Relaxed structures: Rb2TaSCl5

In Rb2TaSCl5, every Rb atom was replaced by K or Cs. Each began in the structure of Rb2TaSCl5, and the atoms and the lattice relaxed within its symmetry.

K2TaSCl5 (I4mm), unstable to distortion according to a learned potential, relaxed in PBEsol (our DFT code):
{"group": "I4mm", "cell": {"a": 6.818, "c": 10.252}, "sites": [["Cl", "2a", 0, 0, 0.4819], ["Cl", "8c", 0.2456, 0.2456, 0.2559], ["K", "4b", 0, 0.5, 0.4985], ["S", "2a", 0, 0, 0.0139], ["Ta", "2a", 0, 0, 0.2296]]}

K2TaSCl5 (I4mm), unstable to distortion according to a learned potential, relaxed in rev-vdW-DF2 (CP2K):
{"group": "I4mm", "cell": {"a": 6.825, "c": 10.168}, "sites": [["Cl", "2a", 0, 0, 0.4846], ["Cl", "8c", 0.2466, 0.2466, 0.2549], ["K", "4b", 0, 0.5, 0.0004], ["S", "2a", 0, 0, 0.0117], ["Ta", "2a", 0, 0, 0.2293]]}

Cs2TaSCl5 (I4mm), relaxed in PBEsol (our DFT code):
{"group": "I4mm", "cell": {"a": 7.159, "c": 10.595}, "sites": [["Cl", "2a", 0, 0, 0.4734], ["Cl", "8c", 0.2352, 0.2352, 0.2544], ["Cs", "4b", 0, 0.5, 0.0011], ["S", "2a", 0, 0, 0.0222], ["Ta", "2a", 0, 0, 0.2308]]}

Cs2TaSCl5 (I4mm), relaxed in rev-vdW-DF2 (CP2K):
{"group": "I4mm", "cell": {"a": 7.182, "c": 10.497}, "sites": [["Cl", "2a", 0, 0, 0.4767], ["Cl", "8c", 0.2361, 0.2361, 0.2538], ["Cs", "4b", 0, 0.5, 0.0014], ["S", "2a", 0, 0, 0.0201], ["Ta", "2a", 0, 0, 0.231]]}

K2TaSCl5 (I4mm), held on the lattice of Rb2TaSCl5, relaxed in r2SCAN (our DFT code):
{"group": "I4mm", "cell": {"a": 7.041, "c": 10.437}, "sites": [["Cl", "2a", 0, 0, 0.4804], ["Cl", "8c", 0.2397, 0.2397, 0.256], ["K", "4b", 0, 0.5, 0.4962], ["S", "2a", 0, 0, 0.0188], ["Ta", "2a", 0, 0, 0.2302]]}

K2TaSCl5 (I4mm), held on the lattice of Rb2TaSCl5, relaxed in PBEsol (our DFT code):
{"group": "I4mm", "cell": {"a": 6.954, "c": 10.354}, "sites": [["Cl", "2a", 0, 0, 0.4799], ["Cl", "8c", 0.2414, 0.2414, 0.2562], ["K", "4b", 0, 0.5, 0.497], ["S", "2a", 0, 0, 0.0168], ["Ta", "2a", 0, 0, 0.2304]]}

K2TaSCl5 (I4mm), held on the lattice of Rb2TaSCl5, relaxed in rev-vdW-DF2 (CP2K):
{"group": "I4mm", "cell": {"a": 6.967, "c": 10.262}, "sites": [["Cl", "2a", 0, 0, 0.4827], ["Cl", "8c", 0.2425, 0.2425, 0.255], ["K", "4b", 0, 0.5, 0.4998], ["S", "2a", 0, 0, 0.014], ["Ta", "2a", 0, 0, 0.2298]]}
